Relaxed structures: MnFe2Pt4Ni5

Biaxial strain was applied to MnFe2Pt4Ni5 in the (100) plane. Positive strain is tensile. Indices refer to the conventional cell of the ordered crystal (Pmm2). On the tetragonal axes of the simpler crystal in which Ni and Pt aren't told apart, (100) is of the type {100}. The atoms and the rest of the lattice relaxed, so that the only stress is the imposed one.

MnFe2Pt4Ni5 (Pmm2), -2% biaxial strain in the (100) plane, spin-polarized, relaxed in LDA:
{"group": "Pmm2", "cell": {"a": 3.567, "b": 3.709, "c": 10.764}, "sites": [["Fe", "1a", 0, 0, 0.6638], ["Fe", "1a", 0, 0, 0.9986], ["Mn", "1a", 0, 0, 0.3379], ["Ni", "1b", 0, 0.5, 0.1739], ["Ni", "1b", 0, 0.5, 0.5026], ["Ni", "1c", 0.5, 0, 0.8252], ["Ni", "1d", 0.5, 0.5, 0.3383], ["Ni", "1d", 0.5, 0.5, 0.6606], ["Pt", "1b", 0, 0.5, 0.8217], ["Pt", "1c", 0.5, 0, 0.1758], ["Pt", "1c", 0.5, 0, 0.5012], ["Pt", "1d", 0.5, 0.5, 0.0006]]}

MnFe2Pt4Ni5 (Pmm2), -1% biaxial strain in the (100) plane, spin-polarized, relaxed in LDA:
{"group": "Pmm2", "cell": {"a": 3.604, "b": 3.665, "c": 10.873}, "sites": [["Fe", "1a", 0, 0, 0.663], ["Fe", "1a", 0, 0, 0.9997], ["Mn", "1a", 0, 0, 0.3379], ["Ni", "1b", 0, 0.5, 0.1726], ["Ni", "1b", 0, 0.5, 0.5032], ["Ni", "1c", 0.5, 0, 0.8247], ["Ni", "1d", 0.5, 0.5, 0.3382], ["Ni", "1d", 0.5, 0.5, 0.6617], ["Pt", "1b", 0, 0.5, 0.8222], ["Pt", "1c", 0.5, 0, 0.176], ["Pt", "1c", 0.5, 0, 0.5011], ["Pt", "1d", 0.5, 0.5, 0.9996]]}

MnFe2Pt4Ni5 (Pmm2), +1% biaxial strain in the (100) plane, spin-polarized, relaxed in LDA:
{"group": "Pmm2", "cell": {"a": 3.577, "b": 3.676, "c": 11.093}, "sites": [["Fe", "1a", 0, 0, 0.3383], ["Fe", "1a", 0, 0, 0.9982], ["Mn", "1a", 0, 0, 0.6622], ["Ni", "1b", 0, 0.5, 0.1761], ["Ni", "1c", 0.5, 0, 0.4958], ["Ni", "1c", 0.5, 0, 0.8297], ["Ni", "1d", 0.5, 0.5, 0.3361], ["Ni", "1d", 0.5, 0.5, 0.6618], ["Pt", "1b", 0, 0.5, 0.4985], ["Pt", "1b", 0, 0.5, 0.824], ["Pt", "1c", 0.5, 0, 0.1769], ["Pt", "1d", 0.5, 0.5, 0.0023]]}

MnFe2Pt4Ni5 (Pmm2), +2% biaxial strain in the (100) plane, spin-polarized, relaxed in LDA:
{"group": "Pmm2", "cell": {"a": 3.532, "b": 3.713, "c": 11.203}, "sites": [["Fe", "1a", 0, 0, 0.3389], ["Fe", "1a", 0, 0, 0.9973], ["Mn", "1a", 0, 0, 0.6623], ["Ni", "1b", 0, 0.5, 0.1763], ["Ni", "1c", 0.5, 0, 0.4956], ["Ni", "1c", 0.5, 0, 0.8308], ["Ni", "1d", 0.5, 0.5, 0.335], ["Ni", "1d", 0.5, 0.5, 0.6618], ["Pt", "1b", 0, 0.5, 0.4982], ["Pt", "1b", 0, 0.5, 0.8241], ["Pt", "1c", 0.5, 0, 0.1764], ["Pt", "1d", 0.5, 0.5, 0.0032]]}

MnFe2Pt4Ni5 (Pmm2), +2% biaxial strain in the (100) plane, other dimensions held, spin-polarized, relaxed in LDA:
{"group": "Pmm2", "cell": {"a": 3.621, "b": 3.713, "c": 11.203}, "sites": [["Fe", "1a", 0, 0, 0.3381], ["Fe", "1a", 0, 0, 0.9982], ["Mn", "1a", 0, 0, 0.6623], ["Ni", "1b", 0, 0.5, 0.1755], ["Ni", "1c", 0.5, 0, 0.4951], ["Ni", "1c", 0.5, 0, 0.8309], ["Ni", "1d", 0.5, 0.5, 0.3359], ["Ni", "1d", 0.5, 0.5, 0.662], ["Pt", "1b", 0, 0.5, 0.498], ["Pt", "1b", 0, 0.5, 0.8246], ["Pt", "1c", 0.5, 0, 0.1769], ["Pt", "1d", 0.5, 0.5, 0.0025]]}
